Relaxed structures: Ti2SeS

Biaxial strain was applied to Ti2SeS in the (100) plane. Positive strain is tensile. Indices refer to the conventional cell of the ordered crystal (Imm2). On the hexagonal axes of the simpler crystal in which S and Se aren't told apart, (100) is of the type {11-20}. The atoms and the rest of the lattice relaxed, so that the only stress is the imposed one.

Ti2SeS (Imm2), -1.5% biaxial strain in the (100) plane, relaxed in PBE (Quantum ESPRESSO):
{"group": "Imm2", "cell": {"a": 3.386, "b": 6.527, "c": 5.71}, "sites": [["S", "2b", 0, 0.5, 0.002], ["Se", "2a", 0, 0, 0.9943], ["Ti", "4d", 0, 0.2443, 0.3352]]}

Ti2SeS (Imm2), -0.75% biaxial strain in the (100) plane, relaxed in PBE (Quantum ESPRESSO):
{"group": "Imm2", "cell": {"a": 3.365, "b": 6.576, "c": 5.753}, "sites": [["S", "2b", 0, 0.5, 0.0024], ["Se", "2a", 0, 0, 0.9952], ["Ti", "4d", 0, 0.2441, 0.3346]]}

Ti2SeS (Imm2), +0.75% biaxial strain in the (100) plane, relaxed in PBE (Quantum ESPRESSO):
{"group": "Imm2", "cell": {"a": 3.327, "b": 6.676, "c": 5.84}, "sites": [["S", "2b", 0, 0.5, 0.0029], ["Se", "2a", 0, 0, 0.9966], ["Ti", "4d", 0, 0.2438, 0.3336]]}

Ti2SeS (Imm2), +1.5% biaxial strain in the (100) plane, relaxed in PBE (Quantum ESPRESSO):
{"group": "Imm2", "cell": {"a": 3.31, "b": 6.726, "c": 5.884}, "sites": [["S", "2b", 0, 0.5, 0.003], ["Se", "2a", 0, 0, 0.9972], ["Ti", "4d", 0, 0.2436, 0.3332]]}

Ti2SeS (Imm2), +1.5% biaxial strain in the (100) plane, other dimensions held, relaxed in PBE (Quantum ESPRESSO):
{"group": "Imm2", "cell": {"a": 3.345, "b": 6.726, "c": 5.884}, "sites": [["S", "2b", 0, 0.5, 0.0027], ["Se", "2a", 0, 0, 0.9968], ["Ti", "4d", 0, 0.2437, 0.3336]]}
